Relaxed structures: KZrO3

Superlattices of KZrO3 and KTiO3 were built with (100) interfaces. Each has n planes of Zr and then n of Ti, and n was varied. Indices refer to the conventional cell of the ordered crystal (C2/m). Each stands free: its atoms and lattice relaxed, so the two kinds of layer share one in-plane lattice. The two pure crystals are given unstrained, in the same structure.

KZrO3 (C2/m), relaxed in PBEsol:
{"group": "C2/m", "cell": {"a": 11.105, "b": 4.133, "c": 7.177, "beta": 119.79}, "sites": [["K", "4i", 0.1313, 0, 0.4568], ["O", "4i", 0.0625, 0.5, 0.6025], ["O", "4i", 0.0996, 0.5, 0.1988], ["O", "4i", 0.1607, 0, 0.9412], ["Zr", "4i", 0.1161, 0.5, 0.9334]]}

K2ZrTiO6 (Cm), 1 + 1 superlattice, relaxed in PBEsol:
{"group": "Cm", "cell": {"a": 10.594, "b": 4.092, "c": 6.989, "beta": 119.37}, "sites": [["K", "2a", 0.1366, 0, 0.4454], ["K", "2a", 0.3783, 0.5, 0.5589], ["O", "2a", 0.0764, 0.5, 0.6103], ["O", "2a", 0.1045, 0.5, 0.1921], ["O", "2a", 0.146, 0, 0.941], ["O", "2a", 0.3266, 0.5, 0.0462], ["O", "2a", 0.4042, 0, 0.8011], ["O", "2a", 0.4434, 0, 0.4031], ["Ti", "2a", 0.1105, 0.5, 0.9377], ["Zr", "2a", 0.3736, 0, 0.0641]]}

K2ZrTiO6 (Cm), 1 + 1 superlattice, relaxed in r2SCAN:
{"group": "Cm", "cell": {"a": 10.612, "b": 4.109, "c": 7.041, "beta": 119.35}, "sites": [["K", "2a", 0.1371, 0, 0.4458], ["K", "2a", 0.3776, 0.5, 0.558], ["O", "2a", 0.0768, 0.5, 0.6105], ["O", "2a", 0.105, 0.5, 0.1905], ["O", "2a", 0.1459, 0, 0.9404], ["O", "2a", 0.3267, 0.5, 0.0472], ["O", "2a", 0.4044, 0, 0.8029], ["O", "2a", 0.4431, 0, 0.4026], ["Ti", "2a", 0.11, 0.5, 0.9376], ["Zr", "2a", 0.3734, 0, 0.0646]]}

K2ZrTiO6 (P2/m), 2 + 2 superlattice, unstable to distortion according to a learned potential, relaxed in PBEsol:
{"group": "P2/m", "cell": {"a": 6.978, "b": 4.079, "c": 9.462, "beta": 101.05}, "sites": [["K", "2m", 0.3157, 0, 0.8643], ["K", "2n", 0.1865, 0.5, 0.6251], ["O", "2m", 0.0402, 0, 0.4352], ["O", "2m", 0.2231, 0, 0.1792], ["O", "2m", 0.4102, 0, 0.5992], ["O", "2n", 0.1012, 0.5, 0.9003], ["O", "2n", 0.2941, 0.5, 0.3583], ["O", "2n", 0.4652, 0.5, 0.0665], ["Ti", "2m", 0.3228, 0, 0.3912], ["Zr", "2n", 0.1871, 0.5, 0.128]]}

K2ZrTiO6 (P2/m), 2 + 2 superlattice, unstable to distortion according to a learned potential, relaxed in r2SCAN:
{"group": "P2/m", "cell": {"a": 7.027, "b": 4.095, "c": 9.488, "beta": 101.3}, "sites": [["K", "2m", 0.3154, 0, 0.8638], ["K", "2n", 0.1861, 0.5, 0.6259], ["O", "2m", 0.0403, 0, 0.4348], ["O", "2m", 0.2242, 0, 0.1794], ["O", "2m", 0.4121, 0, 0.5993], ["O", "2n", 0.0994, 0.5, 0.9], ["O", "2n", 0.2936, 0.5, 0.3584], ["O", "2n", 0.4654, 0.5, 0.0669], ["Ti", "2m", 0.3229, 0, 0.3916], ["Zr", "2n", 0.1874, 0.5, 0.1278]]}

KTiO3 (C2/m), unstable to distortion according to a learned potential, relaxed in PBEsol:
{"group": "C2/m", "cell": {"a": 10.089, "b": 4.052, "c": 6.767, "beta": 118.37}, "sites": [["K", "4i", 0.1285, 0, 0.4313], ["O", "4i", 0.0694, 0.5, 0.6041], ["O", "4i", 0.1012, 0.5, 0.1912], ["O", "4i", 0.1589, 0, 0.9478], ["Ti", "4i", 0.1221, 0.5, 0.9388]]}

KTiO3 (C2/m), unstable to distortion according to a learned potential, relaxed in r2SCAN:
{"group": "C2/m", "cell": {"a": 10.105, "b": 4.07, "c": 6.807, "beta": 118.32}, "sites": [["K", "4i", 0.1291, 0, 0.4322], ["O", "4i", 0.0697, 0.5, 0.6046], ["O", "4i", 0.1014, 0.5, 0.1895], ["O", "4i", 0.1592, 0, 0.9475], ["Ti", "4i", 0.122, 0.5, 0.9389]]}
